Relaxed structures: TlBiSeTe

One point defect at a time was put into TlBiSeTe: Se vacancy; Te-on-Se antisite; Bi vacancy. The perfect cell has 28 atoms. Its lattice was held, and the atoms relaxed.

TlBiSeTe (R3m), relaxed in LDA (VASP):
{"group": "R3m", "cell": {"a": 4.341, "c": 22.22}, "sites": [["Bi", "3a", 0, 0, 0.9949], ["Se", "3a", 0, 0, 0.2554], ["Te", "3a", 0, 0, 0.7412], ["Tl", "3a", 0, 0, 0.5084]]}

A neutral Se vacancy in TlBiSeTe (R3m), 28-atom cell, relaxed in LDA (VASP):
{"group": "R3", "cell": {"a": 11.485, "c": 22.22}, "sites": [["Bi", "3a", 0, 0, 0.5787], ["Bi", "9b", 0.0412, 0.8156, 0.2441], ["Bi", "9b", 0.1443, 0.4277, 0.5777], ["Se", "9b", 0.0523, 0.8104, 0.9822], ["Se", "9b", 0.1413, 0.4222, 0.3162], ["Te", "3a", 0, 0, 0.8301], ["Te", "9b", 0.0415, 0.8045, 0.4987], ["Te", "9b", 0.1342, 0.4276, 0.8279], ["Tl", "3a", 0, 0, 0.063], ["Tl", "9b", 0.0504, 0.8108, 0.7301], ["Tl", "9b", 0.1539, 0.4468, 0.0606]]}

A neutral Te-on-Se antisite in TlBiSeTe (R3m), 28-atom cell, relaxed in LDA (VASP):
{"group": "R3", "cell": {"a": 11.485, "c": 22.22}, "sites": [["Bi", "3a", 0, 0, 0.5749], ["Bi", "9b", 0.0515, 0.8059, 0.2426], ["Bi", "9b", 0.1426, 0.4291, 0.5757], ["Se", "9b", 0.0454, 0.8087, 0.9819], ["Se", "9b", 0.143, 0.4309, 0.3156], ["Te", "3a", 0, 0, 0.3225], ["Te", "3a", 0, 0, 0.8295], ["Te", "9b", 0.0519, 0.8142, 0.4945], ["Te", "9b", 0.1478, 0.4299, 0.8314], ["Tl", "3a", 0, 0, 0.0626], ["Tl", "9b", 0.0457, 0.8081, 0.7295], ["Tl", "9b", 0.1308, 0.412, 0.0656]]}

A neutral Bi vacancy in TlBiSeTe (R3m), 28-atom cell, relaxed in LDA (VASP):
{"group": "R3", "cell": {"a": 11.485, "c": 22.22}, "sites": [["Bi", "9b", 0.0527, 0.8065, 0.6706], ["Bi", "9b", 0.1402, 0.4201, 0.004], ["Se", "3a", 0, 0, 0.7436], ["Se", "9b", 0.0438, 0.8052, 0.4128], ["Se", "9b", 0.1292, 0.4123, 0.749], ["Te", "3a", 0, 0, 0.2576], ["Te", "9b", 0.0493, 0.8158, 0.9231], ["Te", "9b", 0.1405, 0.4285, 0.2562], ["Tl", "3a", 0, 0, 0.4912], ["Tl", "9b", 0.038, 0.8078, 0.1595], ["Tl", "9b", 0.1484, 0.4322, 0.4922]]}
